Relaxed structures: SrHOCl

In SrHOCl, every Cl atom was replaced by F, Br or I. Each began in the structure of SrHOCl, and the atoms and the lattice relaxed within its symmetry.

SrHOF (P63mc), relaxed in HSE06 (VASP):
{"group": "P6_3mc", "cell": {"a": 4.069, "c": 7.666}, "sites": [["F", "2b", "1/3", "2/3", 0.3123], ["H", "2a", 0, 0, 0.1929], ["O", "2a", 0, 0, 0.0677], ["Sr", "2b", "1/3", "2/3", 0.9697]]}

SrHOF (P63mc), relaxed in PBEsol (GPAW):
{"group": "P6_3mc", "cell": {"a": 4.045, "c": 7.374}, "sites": [["F", "2b", "1/3", "2/3", 0.3103], ["H", "2a", 0, 0, 0.1996], ["O", "2a", 0, 0, 0.0676], ["Sr", "2b", "1/3", "2/3", 0.9651]]}

SrHOF (P63mc), relaxed in r2SCAN (VASP):
{"group": "P6_3mc", "cell": {"a": 4.083, "c": 7.36}, "sites": [["F", "2b", "1/3", "2/3", 0.3108], ["H", "2a", 0, 0, 0.1998], ["O", "2a", 0, 0, 0.0689], ["Sr", "2b", "1/3", "2/3", 0.9631]]}

SrHOBr (P63mc), relaxed in HSE06 (VASP):
{"group": "P6_3mc", "cell": {"a": 4.202, "c": 10.669}, "sites": [["Br", "2b", "1/3", "2/3", 0.3137], ["H", "2a", 0, 0, 0.1567], ["O", "2a", 0, 0, 0.066], ["Sr", "2b", "1/3", "2/3", 0.0062]]}

SrHOI (P63mc), relaxed in HSE06 (VASP):
{"group": "P6_3mc", "cell": {"a": 4.276, "c": 11.578}, "sites": [["H", "2a", 0, 0, 0.1492], ["I", "2b", "1/3", "2/3", 0.3139], ["O", "2a", 0, 0, 0.0655], ["Sr", "2b", "1/3", "2/3", 0.0139]]}

SrHOI (P63mc), relaxed in PBEsol (GPAW):
{"group": "P6_3mc", "cell": {"a": 4.222, "c": 11.401}, "sites": [["H", "2a", 0, 0, 0.152], ["I", "2b", "1/3", "2/3", 0.3116], ["O", "2a", 0, 0, 0.0657], ["Sr", "2b", "1/3", "2/3", 0.0133]]}

SrHOBr (P63mc), held on the lattice of SrHOCl, relaxed in HSE06 (VASP):
{"group": "P6_3mc", "cell": {"a": 4.161, "c": 10.031}, "sites": [["Br", "2b", "1/3", "2/3", 0.3101], ["H", "2a", 0, 0, 0.1621], ["O", "2a", 0, 0, 0.0658], ["Sr", "2b", "1/3", "2/3", 0.0047]]}

SrHOBr (P63mc), held on the lattice of SrHOCl, relaxed in PBEsol (GPAW):
{"group": "P6_3mc", "cell": {"a": 4.119, "c": 9.854}, "sites": [["Br", "2b", "1/3", "2/3", 0.3085], ["H", "2a", 0, 0, 0.1651], ["O", "2a", 0, 0, 0.0656], ["Sr", "2b", "1/3", "2/3", 0.0035]]}
